Relaxed structures: Pb2HfTiO6

Hydrostatic pressure was applied to Pb2HfTiO6. The atoms and the lattice relaxed at each pressure.

Pb2HfTiO6 (P4/mmm), at 2 GPa, relaxed in PBE (GPAW):
{"group": "P4/mmm", "cell": {"a": 4.077, "c": 8.055}, "sites": [["Hf", "1c", 0.5, 0.5, 0], ["O", "2e", 0, 0.5, 0.5], ["O", "2f", 0, 0.5, 0], ["O", "2h", 0.5, 0.5, 0.2614], ["Pb", "2g", 0, 0, 0.2628], ["Ti", "1d", 0.5, 0.5, 0.5]]}

Pb2HfTiO6 (P4/mmm), at 4 GPa, relaxed in PBE (GPAW):
{"group": "P4/mmm", "cell": {"a": 4.062, "c": 8.027}, "sites": [["Hf", "1c", 0.5, 0.5, 0], ["O", "2e", 0, 0.5, 0.5], ["O", "2f", 0, 0.5, 0], ["O", "2h", 0.5, 0.5, 0.2613], ["Pb", "2g", 0, 0, 0.2625], ["Ti", "1d", 0.5, 0.5, 0.5]]}

Pb2HfTiO6 (P4/mmm), at 8 GPa, relaxed in PBE (GPAW):
{"group": "P4/mmm", "cell": {"a": 4.034, "c": 7.973}, "sites": [["Hf", "1c", 0.5, 0.5, 0], ["O", "2e", 0, 0.5, 0.5], ["O", "2f", 0, 0.5, 0], ["O", "2h", 0.5, 0.5, 0.2611], ["Pb", "2g", 0, 0, 0.2619], ["Ti", "1d", 0.5, 0.5, 0.5]]}
